Tetragonal AlSc2In from first principles

This crystal was derived from MgSc2In (P4/mmm) by replacing Mg by Al.

VASP relaxed the cell in r2SCAN, with PBE PAW potentials (Al, Sc_sv, In_d), a 450 eV cutoff, Gaussian smearing of 0.1 eV. A copy was also relaxed with PBEsol (VASP) and the machine-learned potential PET-OMat-S.

Computing times, on virtual CPUs of a shared Intel Xeon server
Method | k-points | One run
r2SCAN (VASP) | 8×8×9 | 2.2 min on 1 CPU
PBEsol (VASP) | 8×8×9 | 47 s on 1 CPU
LAK (VASP) | 8×8×9 | 3.1 min on 1 CPU
HSE06 (VASP) | 8×8×8 | 8.1 min on 16 CPUs
PET-OMat-S | n/a | under 1 s on 1 CPU
One run is the wall time to compute the 4-atom cell from scratch, at fixed geometry with those k-points, plus any analysis of its bands, orbitals and charges, which differs between methods. HSE06 (VASP) takes its exact exchange from every second k-point along each axis.

The thermal expansion is from quasi-harmonic theory to first order, for the perfect crystal. Against 85 measured crystals, PBEsol's mean coefficient was typically 8% off in insulators and 12% in metals, mostly too low, and one time in ten a quarter off or more. The phonons were computed in supercells, with k-meshes of their own and a smearing of 0.3 eV. The heat capacity is that of harmonic phonons and any free electrons at the static lattice, with the work of expansion. Against 97 measured crystals, PBEsol's heat capacity was typically 1.5% off, and one time in ten 5% or more.

Formation energy (eV/atom): r2SCAN gives −0.496, PBEsol gives −0.464, PET-OMat-S gives −0.419
Volume per atom (Å³): r2SCAN gives 20.86, PBEsol gives 20.28, PET-OMat-S gives 21.07
Mean linear thermal expansion coefficient at 300 K (10⁻⁶/K): PBEsol gives 13.2
Heat capacity at constant pressure at 300 K (J/(K·mol of atoms)): PBEsol gives 24.4

It has no band gap in r2SCAN, and the states at the Fermi level are mainly Sc d. It has none in HSE06 either.

At 0 K, r2SCAN finds no imaginary vibration at the zone centre.

data_AlSc2In
_symmetry_space_group_name_H-M 'P4/mmm'
_symmetry_Int_Tables_number 123
_cell_length_a 4.449
_cell_length_b 4.449
_cell_length_c 4.214
_cell_angle_alpha 90
_cell_angle_beta 90
_cell_angle_gamma 90
loop_
_atom_site_label
_atom_site_fract_x
_atom_site_fract_y
_atom_site_fract_z
Al1 0 0 0
Sc1 0 0.5 0.5
In1 0.5 0.5 0